Relaxed structures: FeCo2Ga

In FeCo2Ga, one Co atom in 16 was replaced by Ni or Ir. All runs used one cell of 32 atoms, in which the atoms and the lattice relaxed.

FeCo2Ga (Fm-3m), spin-polarized, relaxed in SOGGA (VASP):
{"group": "Fm-3m", "cell": {"a": 5.619}, "sites": [["Co", "8c", 0.25, 0.25, 0.25], ["Fe", "4a", 0, 0, 0], ["Ga", "4b", 0, 0, 0.5]]}

Ni substituting for Co in FeCo2Ga (Fm-3m), 1 in 16, spin-polarized, relaxed in r2SCAN (our DFT code):
{"group": "F-43m", "cell": {"a": 11.355}, "sites": [["Co", "4b", 0, 0, 0.5], ["Co", "4c", 0.25, 0.25, 0.25], ["Co", "4d", 0.25, 0.25, 0.75], ["Co", "24f", 0, 0, 0.2488], ["Co", "24g", 0, 0.25, 0.75], ["Fe", "16e", 0.1251, 0.1251, 0.6251], ["Fe", "16e", 0.1267, 0.1267, 0.1267], ["Ga", "16e", 0.1244, 0.1244, 0.3756], ["Ga", "16e", 0.1253, 0.1253, 0.8748], ["Ni", "4a", 0, 0, 0]]}

Ni substituting for Co in FeCo2Ga (Fm-3m), 1 in 16, spin-polarized, relaxed in PBEsol (our DFT code):
{"group": "F-43m", "cell": {"a": 11.286}, "sites": [["Co", "4b", 0, 0, 0.5], ["Co", "4c", 0.25, 0.25, 0.25], ["Co", "4d", 0.25, 0.25, 0.75], ["Co", "24f", 0, 0, 0.2492], ["Co", "24g", 0, 0.25, 0.75], ["Fe", "16e", 0.1251, 0.1251, 0.6251], ["Fe", "16e", 0.1264, 0.1264, 0.1264], ["Ga", "16e", 0.1246, 0.1246, 0.3754], ["Ga", "16e", 0.1251, 0.1251, 0.8749], ["Ni", "4a", 0, 0, 0]]}

Ni substituting for Co in FeCo2Ga (Fm-3m), 1 in 16, spin-polarized, relaxed in SOGGA (VASP):
{"group": "F-43m", "cell": {"a": 11.25}, "sites": [["Co", "4b", 0, 0, 0.5], ["Co", "4c", 0.25, 0.25, 0.25], ["Co", "4d", 0.25, 0.25, 0.75], ["Co", "24f", 0, 0, 0.2493], ["Co", "24g", 0, 0.25, 0.75], ["Fe", "16e", 0.1251, 0.1251, 0.6251], ["Fe", "16e", 0.1264, 0.1264, 0.1264], ["Ga", "16e", 0.1246, 0.1246, 0.3754], ["Ga", "16e", 0.1251, 0.1251, 0.8749], ["Ni", "4a", 0, 0, 0]]}

Ir substituting for Co in FeCo2Ga (Fm-3m), 1 in 16, spin-polarized, relaxed in r2SCAN (our DFT code):
{"group": "F-43m", "cell": {"a": 11.403}, "sites": [["Co", "4b", 0, 0, 0.5], ["Co", "4c", 0.25, 0.25, 0.25], ["Co", "4d", 0.25, 0.25, 0.75], ["Co", "24f", 0, 0, 0.25], ["Co", "24g", 0.0006, 0.25, 0.25], ["Fe", "16e", 0.1247, 0.1247, 0.6247], ["Fe", "16e", 0.1283, 0.1283, 0.1283], ["Ga", "16e", 0.1243, 0.1243, 0.3757], ["Ga", "16e", 0.1278, 0.1278, 0.8722], ["Ir", "4a", 0, 0, 0]]}

Ir substituting for Co in FeCo2Ga (Fm-3m), 1 in 16, spin-polarized, relaxed in PBEsol (our DFT code):
{"group": "F-43m", "cell": {"a": 11.332}, "sites": [["Co", "4b", 0, 0, 0.5], ["Co", "4c", 0.25, 0.25, 0.25], ["Co", "4d", 0.25, 0.25, 0.75], ["Co", "24f", 0, 0, 0.2499], ["Co", "24g", 0.0006, 0.25, 0.25], ["Fe", "16e", 0.1247, 0.1247, 0.6247], ["Fe", "16e", 0.1282, 0.1282, 0.1282], ["Ga", "16e", 0.1244, 0.1244, 0.3756], ["Ga", "16e", 0.1281, 0.1281, 0.8719], ["Ir", "4a", 0, 0, 0]]}

Ir substituting for Co in FeCo2Ga (Fm-3m), 1 in 16, spin-polarized, relaxed in SOGGA (VASP):
{"group": "F-43m", "cell": {"a": 11.297}, "sites": [["Co", "4b", 0, 0, 0.5], ["Co", "4c", 0.25, 0.25, 0.25], ["Co", "4d", 0.25, 0.25, 0.75], ["Co", "24f", 0, 0, 0.2498], ["Co", "24g", 0.0006, 0.25, 0.25], ["Fe", "16e", 0.1247, 0.1247, 0.6247], ["Fe", "16e", 0.1283, 0.1283, 0.1283], ["Ga", "16e", 0.1244, 0.1244, 0.3756], ["Ga", "16e", 0.1281, 0.1281, 0.8719], ["Ir", "4a", 0, 0, 0]]}
